Relaxed structures: In3Te2S

In In3Te2S at 3 GPa, every In atom was replaced by Al, Ga or Hg. Each began in the structure of In3Te2S, and the atoms and the lattice relaxed at 3 GPa within its symmetry.

In3Te2S (I4/mmm), at 3 GPa, relaxed in r2SCAN+rVV10:
{"group": "I4/mmm", "cell": {"a": 4.209, "c": 17.598}, "sites": [["In", "2b", 0, 0, 0.5], ["In", "4e", 0, 0, 0.1524], ["S", "2a", 0, 0, 0], ["Te", "4e", 0, 0, 0.3314]]}

Al3Te2S (I4/mmm), at 3 GPa, relaxed in r2SCAN:
{"group": "I4/mmm", "cell": {"a": 3.96, "c": 16.552}, "sites": [["Al", "2b", 0, 0, 0.5], ["Al", "4e", 0, 0, 0.1492], ["S", "2a", 0, 0, 0], ["Te", "4e", 0, 0, 0.3333]]}

Al3Te2S (I4/mmm), at 3 GPa, relaxed in PBEsol:
{"group": "I4/mmm", "cell": {"a": 3.911, "c": 16.512}, "sites": [["Al", "2b", 0, 0, 0.5], ["Al", "4e", 0, 0, 0.1485], ["S", "2a", 0, 0, 0], ["Te", "4e", 0, 0, 0.3315]]}

Al3Te2S (I4/mmm), at 3 GPa, relaxed in r2SCAN+rVV10:
{"group": "I4/mmm", "cell": {"a": 3.947, "c": 16.498}, "sites": [["Al", "2b", 0, 0, 0.5], ["Al", "4e", 0, 0, 0.1495], ["S", "2a", 0, 0, 0], ["Te", "4e", 0, 0, 0.333]]}

Ga3Te2S (I4/mmm), at 3 GPa, relaxed in r2SCAN (doubtful):
{"group": "I4/mmm", "cell": {"a": 3.92, "c": 17.321}, "sites": [["Ga", "2b", 0, 0, 0.5], ["Ga", "4e", 0, 0, 0.143], ["S", "2a", 0, 0, 0], ["Te", "4e", 0, 0, 0.3333]]}

Ga3Te2S (I4/mmm), at 3 GPa, relaxed in PBEsol:
{"group": "I4/mmm", "cell": {"a": 3.914, "c": 16.772}, "sites": [["Ga", "2b", 0, 0, 0.5], ["Ga", "4e", 0, 0, 0.1469], ["S", "2a", 0, 0, 0], ["Te", "4e", 0, 0, 0.3315]]}

Ga3Te2S (I4/mmm), at 3 GPa, relaxed in r2SCAN+rVV10:
{"group": "I4/mmm", "cell": {"a": 3.931, "c": 16.863}, "sites": [["Ga", "2b", 0, 0, 0.5], ["Ga", "4e", 0, 0, 0.1469], ["S", "2a", 0, 0, 0], ["Te", "4e", 0, 0, 0.333]]}

Hg3Te2S (I4/mmm), at 3 GPa, relaxed in r2SCAN:
{"group": "I4/mmm", "cell": {"a": 4.142, "c": 17.467}, "sites": [["Hg", "2b", 0, 0, 0.5], ["Hg", "4e", 0, 0, 0.1542], ["S", "2a", 0, 0, 0], ["Te", "4e", 0, 0, 0.3369]]}

Hg3Te2S (I4/mmm), at 3 GPa, relaxed in PBEsol:
{"group": "I4/mmm", "cell": {"a": 4.095, "c": 17.178}, "sites": [["Hg", "2b", 0, 0, 0.5], ["Hg", "4e", 0, 0, 0.1557], ["S", "2a", 0, 0, 0], ["Te", "4e", 0, 0, 0.3354]]}

Hg3Te2S (I4/mmm), at 3 GPa, relaxed in r2SCAN+rVV10:
{"group": "I4/mmm", "cell": {"a": 4.117, "c": 17.342}, "sites": [["Hg", "2b", 0, 0, 0.5], ["Hg", "4e", 0, 0, 0.1549], ["S", "2a", 0, 0, 0], ["Te", "4e", 0, 0, 0.3364]]}
